Crystal record: Co2GaSn3 (Fmm2)

This crystal was modelled from CoSn2 (I4/mcm) by replacing 25% of the Sn by Ga in an ordered pattern.

How was it computed?
We optimised the atoms and lattice with plane-wave r2SCAN in VASP, keeping the symmetry. We then ran AM05 (VASP) on the result. For comparison we relaxed it with PBEsol (GPAW) and the machine-learned potential PET-OMat-S.

Computing times, on virtual CPUs of a shared AMD EPYC server
Method | k-points | One run
r2SCAN (VASP) | 10×10×10 | not given
PBEsol (GPAW) | 10×10×10 | 2.2 min on 6 CPUs
AM05 (VASP) | 10×10×10 | not given
PET-OMat-S | n/a | under 1 s on 1 CPU
One run is the wall time to compute the 6-atom cell from scratch, at fixed geometry with those k-points, plus any analysis of its bands, orbitals and charges, which differs between methods.

The properties listed below are for a state with no moment on Co. The density of states is a broadened average over interpolated bands, and can be 20% or more from the value at the Fermi level itself.

Where are the atoms?
data_Co2GaSn3
_symmetry_space_group_name_H-M 'Fmm2'
_symmetry_Int_Tables_number 42
_cell_length_a 5.299
_cell_length_b 8.796
_cell_length_c 8.768
_cell_angle_alpha 90
_cell_angle_beta 90
_cell_angle_gamma 90
loop_
_atom_site_label
_atom_site_fract_x
_atom_site_fract_y
_atom_site_fract_z
Co1 0.25 0.25 0.2472
Ga1 0 0 0.1733
Sn1 0 0 0.8336
Sn2 0 0.1667 0.4993

What does the calculation predict?
Property | Method and value
Formation energy (eV/atom) | r2SCAN gives 0.069, PBEsol gives −0.157, PET-OMat-S gives −0.082
Volume per atom (Å³) | r2SCAN gives 17.03, PBEsol gives 16.74, PET-OMat-S gives 17.54
Bulk modulus (GPa) | PET-OMat-S gives 104
Density of states within 0.4 eV of E_F (states/eV per atom) | r2SCAN gives 0.62, PBEsol gives 0.69, AM05 gives 0.70

It has no band gap in r2SCAN, and the states at the Fermi level are mainly Co d.

What is known of its stability?
At 0 K, PET-OMat-S finds no imaginary vibration in a supercell of 48 atoms. In r2SCAN it is unstable against its elements.